IrRhP4 (Pc)

IrRhP4 was derived from RhP2 (P21/c) by replacing 50% of the Rh by Ir in an ordered pattern.

Method
The geometry is from HSE06 (VASP, 450 eV cutoff) under symmetry constraints. Single-point runs followed with G0W0@r2SCAN (VASP).

Computing times, on virtual CPUs of a shared Intel Xeon server
Method | k-points | One run
HSE06 (VASP) | 2×2×2 | not given
r2SCAN (VASP) | 5×5×5 | not given
rSCAN (GPAW) | 5×5×5 | 4.4 min on 8 CPUs
v2-sregTM (VASP) | 5×5×5 | not given
LC-ωPBE (VASP) | 3×3×3 | not given
G0W0@r2SCAN (VASP) | 3×3×3 | not given
evGW0@r2SCAN (VASP) | 2×2×2 | not given
One run is the wall time to compute the 12-atom cell from scratch, at fixed geometry with those k-points, plus any analysis of its bands, orbitals and charges, which differs between methods. Semilocal runs correct the energies, forces and stresses of HSE06 (VASP) for a coarse k-mesh, and a single run's time leaves them out.

The G0W0@r2SCAN k-mesh misses a band edge, which was reached by a step of 0.50 eV along the r2SCAN bands. Spin-orbit coupling is left out of the properties listed below, though the crystal holds Ir. The formation energy's elemental references include orthorhombic P. Optical values are for the mean permittivity over polarisations, from direct transitions, broadened by 0.1 eV or more, and lack excitons, local fields and phonons. They have a k-mesh of their own, which can leave them a few per cent off. For G0W0@r2SCAN they come from the transitions of r2SCAN, all moved by the difference between the direct gaps, which can jump by a few tenths of an eV where that gap changes its k-point or its bands. For HSE06 they come from its own bands, often on a coarser mesh. The onset of absorption is not the band gap. In tests on known crystals, it was typically 23% too low in PBEsol and 8% too low in r2SCAN, but 9% too high with the hybrid HSE06. The HSE06 k-mesh is coarse, which can put its gap about 0.1 eV off.

Structure
The crystal is monoclinic (Pc). Its primitive cell in POSCAR format:
IrRhP4
1.0
5.7234 0 0.0142
0 5.7789 0
-2.1992 0 5.3953
P Rh Ir
8 2 2
Direct
0.1666 0.1232 0.8118
0.8342 0.8774 0.1891
0.8342 0.6226 0.6891
0.1666 0.3768 0.3118
0.3397 0.6191 0.1299
0.6586 0.3806 0.8691
0.6586 0.1194 0.3691
0.3397 0.8809 0.6299
0.2285 0.0017 0.2088
0.2285 0.4983 0.7088
0.7724 0.9994 0.7913
0.7724 0.5006 0.2913

Stability
At 0 K, the machine-learned potential SevenNet-l3i5 finds no imaginary vibration at the zone centre.

Properties
Property | Method and value
Band gap (eV) | HSE06 gives 1.09, G0W0@r2SCAN gives 1.12
Formation energy (eV/atom) | HSE06 gives −0.891
Volume per atom (Å³) | HSE06 gives 14.89
Onset of strong absorption (10 per μm), in eV | HSE06 gives 2.14, G0W0@r2SCAN gives 2.02

In HSE06 the gap is indirect; the conduction edge is mainly P p, Ir d and Rh d. The self-consistent evGW0@r2SCAN in the program VASP gives a band gap of 1.17 eV. LC-ωPBE typically makes a semiconductor's gap 4.5 eV too wide. The hybrid LC-ωPBE in the program VASP disagrees on the band gap, giving 5.51 eV. rSCAN in the program GPAW disagrees on the band gap, giving 0.53 eV.